Relaxed structures: PbCdS2

In PbCdS2, every Cd atom was replaced by Sn or Hg. Each began in the structure of PbCdS2, and the atoms and the lattice relaxed within its symmetry.

PbCdS2 (P4/mmm), unstable to distortion according to a learned potential, relaxed in r2SCAN (our DFT code):
{"group": "P4/mmm", "cell": {"a": 4.055, "c": 5.727}, "sites": [["Cd", "1d", 0.5, 0.5, 0.5], ["Pb", "1a", 0, 0, 0], ["S", "1b", 0, 0, 0.5], ["S", "1c", 0.5, 0.5, 0]]}

PbCdS2 (P4/mmm), unstable to distortion according to a learned potential, relaxed in LDA (VASP):
{"group": "P4/mmm", "cell": {"a": 3.98, "c": 5.609}, "sites": [["Cd", "1d", 0.5, 0.5, 0.5], ["Pb", "1a", 0, 0, 0], ["S", "1b", 0, 0, 0.5], ["S", "1c", 0.5, 0.5, 0]]}

PbCdS2 (P4/mmm), unstable to distortion according to a learned potential, relaxed in BEEF-vdW (VASP):
{"group": "P4/mmm", "cell": {"a": 4.12, "c": 5.816}, "sites": [["Cd", "1d", 0.5, 0.5, 0.5], ["Pb", "1a", 0, 0, 0], ["S", "1b", 0, 0, 0.5], ["S", "1c", 0.5, 0.5, 0]]}

PbCdS2 (P4/mmm), unstable to distortion according to a learned potential, relaxed in r2SCAN+SOC (our DFT code):
{"group": "P4/mmm", "cell": {"a": 4.049, "c": 5.716}, "sites": [["Cd", "1d", 0.5, 0.5, 0.5], ["Pb", "1a", 0, 0, 0], ["S", "1b", 0, 0, 0.5], ["S", "1c", 0.5, 0.5, 0]]}

PbSnS2 (P4/mmm), unstable to distortion according to a learned potential, relaxed in r2SCAN (our DFT code):
{"group": "P4/mmm", "cell": {"a": 4.171, "c": 5.899}, "sites": [["Pb", "1a", 0, 0, 0], ["S", "1b", 0, 0, 0.5], ["S", "1c", 0.5, 0.5, 0], ["Sn", "1d", 0.5, 0.5, 0.5]]}

PbSnS2 (P4/mmm), unstable to distortion according to a learned potential, relaxed in LDA (VASP):
{"group": "P4/mmm", "cell": {"a": 4.088, "c": 5.783}, "sites": [["Pb", "1a", 0, 0, 0], ["S", "1b", 0, 0, 0.5], ["S", "1c", 0.5, 0.5, 0], ["Sn", "1d", 0.5, 0.5, 0.5]]}

PbSnS2 (P4/mmm), unstable to distortion according to a learned potential, relaxed in BEEF-vdW (VASP):
{"group": "P4/mmm", "cell": {"a": 4.234, "c": 5.989}, "sites": [["Pb", "1a", 0, 0, 0], ["S", "1b", 0, 0, 0.5], ["S", "1c", 0.5, 0.5, 0], ["Sn", "1d", 0.5, 0.5, 0.5]]}

PbSnS2 (P4/mmm), unstable to distortion according to a learned potential, relaxed in r2SCAN+SOC (our DFT code):
{"group": "P4/mmm", "cell": {"a": 4.164, "c": 5.891}, "sites": [["Pb", "1a", 0, 0, 0], ["S", "1b", 0, 0, 0.5], ["S", "1c", 0.5, 0.5, 0], ["Sn", "1d", 0.5, 0.5, 0.5]]}

PbHgS2 (P4/mmm), unstable to distortion according to a learned potential, relaxed in r2SCAN (our DFT code):
{"group": "P4/mmm", "cell": {"a": 4.071, "c": 5.732}, "sites": [["Hg", "1d", 0.5, 0.5, 0.5], ["Pb", "1a", 0, 0, 0], ["S", "1b", 0, 0, 0.5], ["S", "1c", 0.5, 0.5, 0]]}

PbHgS2 (P4/mmm), unstable to distortion according to a learned potential, relaxed in LDA (VASP):
{"group": "P4/mmm", "cell": {"a": 3.992, "c": 5.621}, "sites": [["Hg", "1d", 0.5, 0.5, 0.5], ["Pb", "1a", 0, 0, 0], ["S", "1b", 0, 0, 0.5], ["S", "1c", 0.5, 0.5, 0]]}

PbHgS2 (P4/mmm), unstable to distortion according to a learned potential, relaxed in BEEF-vdW (VASP):
{"group": "P4/mmm", "cell": {"a": 4.149, "c": 5.844}, "sites": [["Hg", "1d", 0.5, 0.5, 0.5], ["Pb", "1a", 0, 0, 0], ["S", "1b", 0, 0, 0.5], ["S", "1c", 0.5, 0.5, 0]]}

PbHgS2 (P4/mmm), unstable to distortion according to a learned potential, relaxed in r2SCAN+SOC (our DFT code):
{"group": "P4/mmm", "cell": {"a": 4.059, "c": 5.717}, "sites": [["Hg", "1d", 0.5, 0.5, 0.5], ["Pb", "1a", 0, 0, 0], ["S", "1b", 0, 0, 0.5], ["S", "1c", 0.5, 0.5, 0]]}

PbHgS2 (P4/mmm), held on the lattice of PbCdS2, relaxed in r2SCAN (our DFT code):
{"group": "P4/mmm", "cell": {"a": 4.055, "c": 5.727}, "sites": [["Hg", "1d", 0.5, 0.5, 0.5], ["Pb", "1a", 0, 0, 0], ["S", "1b", 0, 0, 0.5], ["S", "1c", 0.5, 0.5, 0]]}

PbHgS2 (P4/mmm), held on the lattice of PbCdS2, relaxed in PBEsol (our DFT code):
{"group": "P4/mmm", "cell": {"a": 4.01, "c": 5.654}, "sites": [["Hg", "1d", 0.5, 0.5, 0.5], ["Pb", "1a", 0, 0, 0], ["S", "1b", 0, 0, 0.5], ["S", "1c", 0.5, 0.5, 0]]}

PbHgS2 (P4/mmm), held on the lattice of PbCdS2, relaxed in LDA (VASP):
{"group": "P4/mmm", "cell": {"a": 3.98, "c": 5.608}, "sites": [["Hg", "1d", 0.5, 0.5, 0.5], ["Pb", "1a", 0, 0, 0], ["S", "1b", 0, 0, 0.5], ["S", "1c", 0.5, 0.5, 0]]}

PbHgS2 (P4/mmm), held on the lattice of PbCdS2, relaxed in BEEF-vdW (VASP):
{"group": "P4/mmm", "cell": {"a": 4.119, "c": 5.817}, "sites": [["Hg", "1d", 0.5, 0.5, 0.5], ["Pb", "1a", 0, 0, 0], ["S", "1b", 0, 0, 0.5], ["S", "1c", 0.5, 0.5, 0]]}

PbHgS2 (P4/mmm), held on the lattice of PbCdS2, relaxed in r2SCAN+SOC (our DFT code):
{"group": "P4/mmm", "cell": {"a": 4.049, "c": 5.716}, "sites": [["Hg", "1d", 0.5, 0.5, 0.5], ["Pb", "1a", 0, 0, 0], ["S", "1b", 0, 0, 0.5], ["S", "1c", 0.5, 0.5, 0]]}
